Relaxed structures from a DFT study of 3C-SiC (F-43m) with As on 3.12% of the C sites (1.5×10²¹ cm⁻³); periodic array of neutral dopants, at the undoped r2SCAN lattice

They can include metastable forms, forms that only their symmetry keeps from distorting, and reference structures, such as a clean host or a free molecule. Many lattices were held, and may come from another functional.

A doped cell (1 As, 31 C and 32 Si atoms), relaxed in r2SCAN on the undoped crystal's lattice:
64
Lattice="8.7134 0 0 0 8.7134 0 0 0 8.7134" pbc="T T T"
Si 4.37 0.001 0.004
Si 2.184 2.187 0.005
Si 6.513 2.201 0.007
Si 0 4.344 0.005
Si 4.384 4.331 0.007
Si 6.528 6.53 0.005
Si 8.54 0.174 0.179
Si 2.357 6.357 0.178
C 1.094 1.13 1.134
C 5.447 1.091 1.095
C 3.275 3.263 1.095
C 7.623 3.267 1.095
C 1.09 5.401 1.134
C 5.451 5.44 1.095
C 3.313 7.625 1.133
C 7.585 7.62 1.134
Si 2.184 0.001 2.191
Si 6.514 0.003 2.205
Si 4.361 2.177 2.181
Si 8.711 2.201 2.205
Si 2.188 4.33 2.204
Si 6.537 4.354 2.181
Si 0 6.53 2.191
Si 4.384 6.528 2.204
C 3.275 1.091 3.267
C 7.623 1.091 3.272
C 1.093 3.266 3.269
C 5.449 3.265 3.269
C 3.275 5.44 3.271
C 7.623 5.439 3.267
C 1.092 7.622 3.269
C 5.448 7.622 3.269
Si 0 0.001 4.348
Si 4.385 0.003 4.334
Si 2.187 2.201 4.333
Si 8.711 4.329 4.334
Si 2.185 6.529 4.348
Si 6.513 6.527 4.333
Si 6.537 2.177 4.358
Si 4.361 4.354 4.358
C 1.09 1.13 5.404
C 5.452 1.09 5.444
C 3.275 3.267 5.443
C 7.624 3.262 5.444
C 1.094 5.4 5.404
C 5.448 5.439 5.444
C 3.313 7.62 5.405
C 7.585 7.623 5.405
Si 2.357 0.174 6.36
Si 8.541 6.356 6.36
Si 6.529 0.001 6.534
Si 0 2.186 6.534
Si 4.384 2.2 6.531
Si 2.185 4.344 6.533
Si 6.514 4.329 6.531
Si 4.371 6.53 6.533
C 3.313 1.13 7.628
C 7.585 1.129 7.625
C 1.092 3.265 7.626
C 5.448 3.265 7.626
C 3.313 5.401 7.623
C 7.585 5.401 7.628
As 1.092 7.622 7.626
C 5.449 7.622 7.626
